Relaxed structures from a DFT study of interstitial Co in SiC (F-43m)

They can include metastable forms and reference structures, such as a clean host or a free molecule. Learned potentials proposed many of the starting structures, and made any amorphous part.

A periodic cell (C36CoSi36, net moment 1 μB), relaxed in DD-RSH-CAM:
73
Lattice="0 -4.3567 8.7134 8.7134 0 4.3567 -4.3567 8.7134 0" pbc="T T T"
C 1.08 1.083 1.083
C -1.094 3.252 1.088
Si 2.171 0.003 2.174
Si -0.001 2.169 2.167
Si -2.18 4.347 2.167
Si 0.006 6.533 2.171
C -1.09 1.065 3.235
C 1.086 3.255 3.249
C -1.092 5.444 3.247
C 1.081 -1.093 3.251
C 3.261 1.081 3.257
C 3.246 5.431 3.266
C 1.087 7.619 3.26
Si -0.009 -0.01 4.345
Si 4.35 -0.008 4.347
Si 2.179 2.172 4.338
Si 0.013 4.361 4.327
Si 4.35 4.351 4.348
Si -2.181 6.537 4.333
Si 8.683 0.007 4.373
Si 6.525 2.169 4.36
Si 2.168 6.534 4.353
C 3.265 -1.104 5.43
C 1.104 1.061 5.416
C 5.434 1.076 5.439
C -1.028 3.291 5.404
C 3.257 3.26 5.43
C 1.086 5.439 5.432
C -3.286 5.461 5.416
C 3.251 7.612 5.442
C 5.427 5.426 5.455
Si -0.01 -2.184 6.528
Si 2.173 -0.024 6.518
Si 6.519 -0.019 6.52
Co -2.208 2.192 6.515
Si 0.108 2.164 6.523
Si 4.337 2.166 6.513
Si 2.18 4.357 6.519
Si -2.192 4.466 6.524
Si 0.003 6.529 6.514
Si 4.341 6.532 6.531
C 1.084 -1.107 7.616
C 5.435 -1.108 7.604
C 3.25 1.073 7.602
C 1.106 3.274 7.626
C 5.425 3.266 7.593
C 3.262 5.436 7.613
C -1.08 5.463 7.623
C -1.035 1.049 7.661
C -3.294 3.322 7.698
Si 6.504 2.151 8.604
Si 2.17 -2.188 8.714
Si 6.524 -2.193 8.695
Si 0.006 -0.023 8.722
Si 4.325 -0.039 8.681
Si 2.174 2.164 8.706
Si 4.352 4.347 8.704
Si -0.002 4.354 8.705
Si -2.187 2.178 8.818
C 5.385 1.007 9.72
C 5.437 -3.271 9.791
C 3.251 -1.107 9.793
C 7.623 -1.114 9.78
C 1.089 1.079 9.799
C -1.078 3.276 9.815
C 3.248 3.27 9.788
Si 4.342 -2.192 10.878
Si 6.514 -0.099 10.87
Si 2.171 -0.016 10.879
Si 4.268 2.156 10.862
Si 2.165 4.36 10.885
C 7.608 -3.267 11.974
C 5.425 -1.114 11.984

A periodic cell (C36CoSi36, charge -1), relaxed in HSE06:
73
Lattice="0 -4.3567 8.7134 8.7134 0 4.3567 -4.3567 8.7134 0" pbc="T T T"
Si -0.002 0.006 0.005
C 1.095 1.087 1.09
C -1.075 3.25 1.094
Si 2.185 -0.002 2.17
Si 0.015 2.17 2.178
Si -2.165 4.349 2.169
Si 0.018 6.528 2.162
C -1.075 1.066 3.246
C 1.107 3.261 3.249
C -1.075 5.449 3.244
C 1.098 -1.097 3.254
C 3.279 1.078 3.259
C 3.266 5.429 3.269
C 1.102 7.618 3.257
Si 0.003 -0.008 4.348
Si 4.368 -0.011 4.347
Si 2.186 2.171 4.34
Si 0.021 4.359 4.333
Si 4.368 4.353 4.346
Si -2.169 6.526 4.339
Si 6.542 2.176 4.357
Si 2.19 6.533 4.352
C 3.277 -1.104 5.431
C 1.108 1.066 5.422
C 5.45 1.079 5.44
C -1.018 3.319 5.371
C 3.272 3.256 5.432
C -3.27 5.447 5.425
C 1.107 5.445 5.429
C 5.445 5.43 5.448
C 3.266 7.618 5.443
Si 0.008 -2.186 6.532
Si 2.182 -0.02 6.523
Si 6.536 -0.015 6.528
Co -2.168 2.17 6.527
Si 0.059 2.167 6.522
Si 4.358 2.169 6.524
Si -2.168 4.399 6.524
Si 2.187 4.351 6.52
Si 0.012 6.52 6.516
Si 4.36 6.53 6.527
C 1.107 -1.114 7.621
C 5.445 -1.108 7.605
C 3.265 1.072 7.601
C 1.109 3.266 7.621
C 5.442 3.267 7.604
C -1.067 5.444 7.622
C 3.271 5.437 7.611
C -1.015 1.016 7.678
C -3.323 3.321 7.677
Si 2.188 -2.198 8.709
Si 6.538 -2.187 8.697
Si 0.021 -0.021 8.716
Si 4.355 -0.02 8.693
Si 2.189 2.163 8.701
Si 6.543 2.169 8.653
Si 0.009 4.346 8.699
Si 4.366 4.348 8.703
Si -2.168 2.171 8.754
C 5.389 1.021 9.731
C 5.453 -3.273 9.792
C 3.273 -1.109 9.787
C 7.639 -1.112 9.782
C 1.113 1.075 9.801
C -1.068 3.272 9.803
C 3.264 3.27 9.783
Si 4.362 -2.187 10.879
Si 6.543 -0.058 10.882
Si 2.197 -0.015 10.88
Si 4.315 2.173 10.883
Si 2.187 4.358 10.884
C 7.621 -3.264 11.977
C 5.441 -1.109 11.983

A periodic cell (C36CoSi36, charge -1), relaxed in DD-RSH-CAM:
73
Lattice="0 -4.3567 8.7134 8.7134 0 4.3567 -4.3567 8.7134 0" pbc="T T T"
Si 0 0.006 0.002
C 1.097 1.087 1.089
C -1.078 3.248 1.094
Si 2.187 -0.005 2.168
Si 0.014 2.167 2.176
Si -2.168 4.349 2.168
Si 0.02 6.532 2.165
C -1.077 1.068 3.247
C -1.074 5.447 3.242
C 1.095 -1.094 3.251
C 3.276 1.077 3.259
C 1.105 3.256 3.251
C 3.266 5.43 3.267
C 1.106 7.62 3.259
Si 0.001 -0.007 4.348
Si 4.367 -0.009 4.348
Si 2.187 2.17 4.344
Si 0.022 4.359 4.333
Si 4.367 4.355 4.346
Si -2.168 6.529 4.333
Si 6.539 2.173 4.356
Si 2.192 6.532 4.353
C 3.278 -1.107 5.431
C 1.105 1.067 5.425
C 5.45 1.078 5.444
C -1.019 3.315 5.371
C 3.271 3.259 5.433
C -3.264 5.448 5.421
C 1.106 5.445 5.43
C 5.447 5.431 5.445
C 3.268 7.619 5.442
Si 0.008 -2.189 6.524
Si 2.183 -0.021 6.52
Si 6.538 -0.017 6.53
Co -2.168 2.171 6.526
Si 0.054 2.168 6.523
Si 4.353 2.168 6.525
Si -2.167 4.398 6.522
Si 2.189 4.355 6.523
Si 0.014 6.521 6.52
Si 4.361 6.529 6.525
C 1.103 -1.114 7.617
C 5.448 -1.107 7.61
C 3.261 1.073 7.604
C 1.109 3.265 7.619
C 5.442 3.264 7.602
C -1.069 5.444 7.62
C 3.277 5.437 7.613
C -1.016 1.017 7.676
C -3.319 3.319 7.673
Si 2.188 -2.197 8.707
Si 6.541 -2.191 8.699
Si 0.021 -0.022 8.717
Si 4.353 -0.02 8.694
Si 2.188 2.168 8.703
Si 6.54 2.168 8.656
Si 0.009 4.348 8.697
Si 4.368 4.347 8.705
Si -2.167 2.171 8.75
C 5.39 1.021 9.733
C 5.451 -3.272 9.793
C 3.271 -1.109 9.79
C 7.636 -1.109 9.783
C 1.111 1.076 9.801
C -1.066 3.271 9.8
C 3.267 3.27 9.787
Si 4.361 -2.188 10.882
Si 6.541 -0.054 10.883
Si 2.194 -0.015 10.884
Si 4.32 2.172 10.883
Si 2.188 4.361 10.883
C 7.623 -3.262 11.977
C 5.44 -1.108 11.983

A periodic cell (C36CoSi36, charge +1, net moment 2 μB), relaxed in DD-RSH-CAM:
73
Lattice="0 -4.3567 8.7134 8.7134 0 4.3567 -4.3567 8.7134 0" pbc="T T T"
C 1.095 1.08 1.104
C -1.085 3.249 1.112
Si 2.181 -0.001 2.198
Si 0.013 2.168 2.186
Si 2.185 4.342 2.188
Si -2.167 4.352 2.187
Si 0.018 6.531 2.191
C -1.075 1.057 3.247
C 1.092 -1.091 3.276
C 3.274 1.075 3.278
C 1.099 3.254 3.272
C -1.082 5.446 3.27
C 3.255 5.429 3.292
C 1.098 7.617 3.281
Si 0.04 4.38 4.336
Si 0.002 -0.011 4.365
Si 4.364 -0.01 4.367
Si 8.696 0.005 4.394
Si 2.197 2.171 4.354
Si 6.538 2.163 4.38
Si 4.358 4.349 4.368
Si -2.168 6.542 4.355
Si 2.181 6.536 4.373
C 1.126 1.057 5.438
C -1.028 3.316 5.397
C -3.283 5.471 5.439
C 3.28 -1.105 5.451
C 5.447 1.074 5.459
C 3.269 3.259 5.45
C 1.102 5.445 5.459
C 5.437 5.433 5.47
C 3.263 7.611 5.463
Si 2.199 -0.028 6.545
Si 6.53 -0.025 6.535
Co -2.086 2.25 6.459
Si 4.346 2.163 6.529
Si 2.197 4.357 6.54
Si 0.015 6.535 6.537
Si -0.006 -2.177 6.555
Si 0.158 2.13 6.58
Si -2.203 4.502 6.575
Si 4.355 6.535 6.557
C 1.098 -1.104 7.638
C 5.449 -1.103 7.629
C 3.272 1.073 7.63
C 5.428 3.271 7.604
C 3.27 5.441 7.636
C -1.045 1.03 7.69
C -3.307 3.301 7.681
C 1.126 3.272 7.651
C -1.066 5.468 7.651
Si 6.501 2.132 8.575
Si 2.18 -2.183 8.738
Si 6.529 -2.193 8.72
Si 4.341 -0.036 8.712
Si 2.196 2.162 8.73
Si 0.008 4.352 8.725
Si 4.358 4.354 8.72
Si 0.022 -0.033 8.751
Si -2.171 2.173 8.819
C 5.446 -3.276 9.813
C 3.268 -1.106 9.819
C 7.627 -1.107 9.804
C 5.392 1.033 9.778
C 1.103 1.079 9.817
C -1.072 3.273 9.828
C 3.263 3.272 9.809
Si 4.354 -2.199 10.903
Si 6.529 -0.1 10.911
Si 4.269 2.169 10.909
Si 2.175 4.359 10.907
C 7.623 -3.274 11.997
C 5.434 -1.116 12.007

A periodic cell (C36CoSi36, atomic moments summing to 0.9 μB), relaxed in r2SCAN:
73
Lattice="0 -4.3567 8.7134 8.7134 0 4.3567 -4.3567 8.7134 0" pbc="T T T"
C 1.073 1.097 1.103
C -1.095 3.269 1.11
Si 2.165 0.012 2.189
Si -0.005 2.182 2.191
Si -2.184 4.366 2.186
Si 2.175 4.356 2.184
Si -0.001 6.546 2.188
C 1.077 -1.081 3.271
C -1.096 1.079 3.257
C 3.259 1.091 3.273
C 1.091 3.267 3.267
C 3.247 5.448 3.285
C -1.093 5.46 3.269
C 1.082 7.634 3.278
Si 0.016 4.373 4.341
Si -0.012 0.006 4.363
Si 4.346 0.006 4.366
Si 8.667 0.022 4.398
Si 2.178 2.183 4.357
Si 6.517 2.189 4.38
Si 4.348 4.367 4.364
Si 2.164 6.546 4.371
Si -2.185 6.55 4.353
C 3.264 -1.093 5.45
C 1.105 1.073 5.439
C -1.003 3.269 5.375
C 3.253 3.277 5.45
C -3.288 5.474 5.44
C 5.429 1.092 5.46
C 5.427 5.448 5.465
C 1.079 5.457 5.452
C 3.237 7.625 5.467
Si -0.018 -2.163 6.549
Si 4.352 -2.172 6.54
Si 2.174 -0.011 6.54
Si 6.512 -0.004 6.546
Si 4.333 2.183 6.537
Co -2.179 2.263 6.519
Si 2.175 4.372 6.54
Si 4.338 6.545 6.549
Si 0.095 2.177 6.551
Si -2.234 4.457 6.578
C 1.084 -1.094 7.637
C 5.426 -1.089 7.633
C 3.247 1.092 7.626
C 1.1 3.287 7.647
C 5.416 3.287 7.614
C -1.088 5.463 7.639
C 3.256 5.452 7.635
C -1.043 1.03 7.665
C -3.35 3.333 7.709
Si 6.505 2.18 8.628
Si 2.164 -2.177 8.73
Si 6.52 -2.175 8.717
Si 0.005 -0.005 8.737
Si 4.329 -0.006 8.713
Si 2.172 2.181 8.727
Si -0.009 4.363 8.722
Si 4.347 4.365 8.723
Si -2.191 2.19 8.788
C 5.431 -3.256 9.81
C 3.253 -1.092 9.807
C 7.617 -1.093 9.799
C 5.395 1.028 9.765
C 1.089 1.095 9.821
C -1.09 3.283 9.82
C 3.245 3.29 9.809
Si 4.338 -2.175 10.899
Si 6.516 -0.067 10.905
Si 4.277 2.197 10.904
Si 2.16 4.379 10.907
C 7.603 -3.247 11.998
C 5.418 -1.098 12.004
